Cubic TaNbWMo from first principles

TaNbWMo was derived from TaNbWMo (F-43m) by rearranging the Mo and W atoms into a pattern of space group P-43m.

r2SCAN: meta-GGA DFT (our DFT code), gave the structure
HSE06: hybrid DFT (our DFT code), at the r2SCAN geometry
PBEsol: plane-wave DFT (our DFT code), relaxed for itself

Computing times, on virtual CPUs of a shared AMD EPYC server
Method | k-points | One run
r2SCAN (our DFT code) | 5×5×5 | 59 s on 1 CPU
r2SCAN (VASP) | 5×5×5 | not given
PBEsol (our DFT code) | 5×5×5 | 34 s on 1 CPU
HSE06 (our DFT code) | 5×5×5 | 90 s on 8 CPUs
HSE12s (our DFT code) | 5×5×5 | 1.9 min on 8 CPUs
One run is the wall time to compute the 16-atom cell from scratch, at fixed geometry with those k-points, plus any analysis of its bands, orbitals and charges, which differs between methods.

HSE06 tends to make a metal's bands too wide and its moments too large, so a GGA is often nearer to measurement. The density of states is a broadened average over interpolated bands, and can be 20% or more from the value at the Fermi level itself. The k-mesh alone can make changes of about 3% in the density of states, so its trend here is hardly resolved.

{"space_group": "P-43m (No. 215)", "abc_angstrom": [6.444, 6.444, 6.444], "angles": [90, 90, 90], "sites": [["Nb", "4e", 0.2494, 0.2494, 0.7506], ["Mo", "3d", 0, 0, 0.5], ["W", "1b", 0.5, 0.5, 0.5], ["Ta", "4e", 0.2494, 0.2494, 0.2494], ["W", "3c", 0, 0.5, 0.5], ["Mo", "1a", 0, 0, 0]]}

Property | r2SCAN | HSE06 | PBEsol
Formation energy (eV/atom) | −0.119 | n/a | −0.120
Volume per atom (Å³) | 16.72 | n/a | 16.41
Bulk modulus (GPa) | n/a | n/a | 247
Density of states within 0.4 eV of E_F (states/eV per atom) | 0.71 | 0.63 | 0.70
Shear modulus (GPa) | n/a | n/a | 88

It has no band gap in r2SCAN. It has none in HSE06 or HSE12s either. The machine-learned potential PET-OMat-S disagrees on the shear modulus, giving 60 GPa.

A sample of this composition has been made, with a cell that fits Im-3m (Senkov et al., 2011).

At 0 K, PBEsol finds no imaginary vibration at the zone centre.